Relaxed structures: ZrV2S4Se2

Biaxial strain was applied to ZrV2S4Se2 in the (0001) plane. Positive strain is tensile. Indices refer to the conventional cell of the ordered crystal (P-3m1). The atoms and the rest of the lattice relaxed, so that the only stress is the imposed one.

ZrV2S4Se2 (P-3m1), spin-polarized, relaxed in LDA (GPAW) (doubtful):
{"group": "P-3m1", "cell": {"a": 3.337, "c": 16.826}, "sites": [["S", "2d", "1/3", "2/3", 0.0937], ["S", "2d", "1/3", "2/3", 0.7541], ["Se", "2d", "1/3", "2/3", 0.4176], ["V", "2c", 0, 0, 0.3245], ["Zr", "1a", 0, 0, 0]]}

ZrV2S4Se2 (P-3m1), -0.75% biaxial strain in the (0001) plane, spin-polarized, relaxed in rVV10 (our DFT code):
{"group": "P-3m1", "cell": {"a": 3.481, "c": 17.666}, "sites": [["S", "2d", "1/3", "2/3", 0.0884], ["S", "2d", "1/3", "2/3", 0.7502], ["Se", "2d", "1/3", "2/3", 0.4136], ["V", "2c", 0, 0, 0.323], ["Zr", "1a", 0, 0, 0]]}

ZrV2S4Se2 (P-3m1), -0.75% biaxial strain in the (0001) plane, spin-polarized, relaxed in r2SCAN+rVV10 (our DFT code):
{"group": "P-3m1", "cell": {"a": 3.448, "c": 17.689}, "sites": [["S", "2d", "1/3", "2/3", 0.0873], ["S", "2d", "1/3", "2/3", 0.749], ["Se", "2d", "1/3", "2/3", 0.4125], ["V", "2c", 0, 0, 0.3237], ["Zr", "1a", 0, 0, 0]]}

ZrV2S4Se2 (P-3m1), -0.75% biaxial strain in the (0001) plane, spin-polarized, relaxed in SCAN+rVV10 (VASP):
{"group": "P-3m1", "cell": {"a": 3.445, "c": 17.77}, "sites": [["S", "2d", "1/3", "2/3", 0.087], ["S", "2d", "1/3", "2/3", 0.7476], ["Se", "2d", "1/3", "2/3", 0.413], ["V", "2c", 0, 0, 0.3245], ["Zr", "1a", 0, 0, 0]]}

ZrV2S4Se2 (P-3m1), -1.5% biaxial strain in the (0001) plane, spin-polarized, relaxed in rVV10 (our DFT code):
{"group": "P-3m1", "cell": {"a": 3.455, "c": 17.753}, "sites": [["S", "2d", "1/3", "2/3", 0.0887], ["S", "2d", "1/3", "2/3", 0.751], ["Se", "2d", "1/3", "2/3", 0.4133], ["V", "2c", 0, 0, 0.3227], ["Zr", "1a", 0, 0, 0]]}

ZrV2S4Se2 (P-3m1), -1.5% biaxial strain in the (0001) plane, spin-polarized, relaxed in r2SCAN+rVV10 (our DFT code):
{"group": "P-3m1", "cell": {"a": 3.422, "c": 17.765}, "sites": [["S", "2d", "1/3", "2/3", 0.0876], ["S", "2d", "1/3", "2/3", 0.7498], ["Se", "2d", "1/3", "2/3", 0.4123], ["V", "2c", 0, 0, 0.3234], ["Zr", "1a", 0, 0, 0]]}

ZrV2S4Se2 (P-3m1), -2.25% biaxial strain in the (0001) plane, spin-polarized, relaxed in rVV10 (our DFT code):
{"group": "P-3m1", "cell": {"a": 3.428, "c": 17.831}, "sites": [["S", "2d", "1/3", "2/3", 0.0889], ["S", "2d", "1/3", "2/3", 0.7518], ["Se", "2d", "1/3", "2/3", 0.413], ["V", "2c", 0, 0, 0.3223], ["Zr", "1a", 0, 0, 0]]}

ZrV2S4Se2 (P-3m1), -2.25% biaxial strain in the (0001) plane, spin-polarized, relaxed in LDA (GPAW) (doubtful):
{"group": "P-3m1", "cell": {"a": 3.262, "c": 17.154}, "sites": [["S", "2d", "1/3", "2/3", 0.0941], ["S", "2d", "1/3", "2/3", 0.758], ["Se", "2d", "1/3", "2/3", 0.414], ["V", "2c", 0, 0, 0.3211], ["Zr", "1a", 0, 0, 0]]}

ZrV2S4Se2 (P-3m1), -2.25% biaxial strain in the (0001) plane, spin-polarized, relaxed in r2SCAN+rVV10 (our DFT code):
{"group": "P-3m1", "cell": {"a": 3.396, "c": 17.837}, "sites": [["S", "2d", "1/3", "2/3", 0.0879], ["S", "2d", "1/3", "2/3", 0.7504], ["Se", "2d", "1/3", "2/3", 0.4121], ["V", "2c", 0, 0, 0.3232], ["Zr", "1a", 0, 0, 0]]}

ZrV2S4Se2 (P-3m1), -2.25% biaxial strain in the (0001) plane, other dimensions held, spin-polarized, relaxed in rVV10 (our DFT code):
{"group": "P-3m1", "cell": {"a": 3.428, "c": 17.57}, "sites": [["S", "2d", "1/3", "2/3", 0.0901], ["S", "2d", "1/3", "2/3", 0.7522], ["Se", "2d", "1/3", "2/3", 0.4146], ["V", "2c", 0, 0, 0.3228], ["Zr", "1a", 0, 0, 0]]}

ZrV2S4Se2 (P-3m1), -2.25% biaxial strain in the (0001) plane, other dimensions held, spin-polarized, relaxed in r2SCAN+rVV10 (our DFT code):
{"group": "P-3m1", "cell": {"a": 3.396, "c": 17.597}, "sites": [["S", "2d", "1/3", "2/3", 0.089], ["S", "2d", "1/3", "2/3", 0.7508], ["Se", "2d", "1/3", "2/3", 0.4135], ["V", "2c", 0, 0, 0.3236], ["Zr", "1a", 0, 0, 0]]}
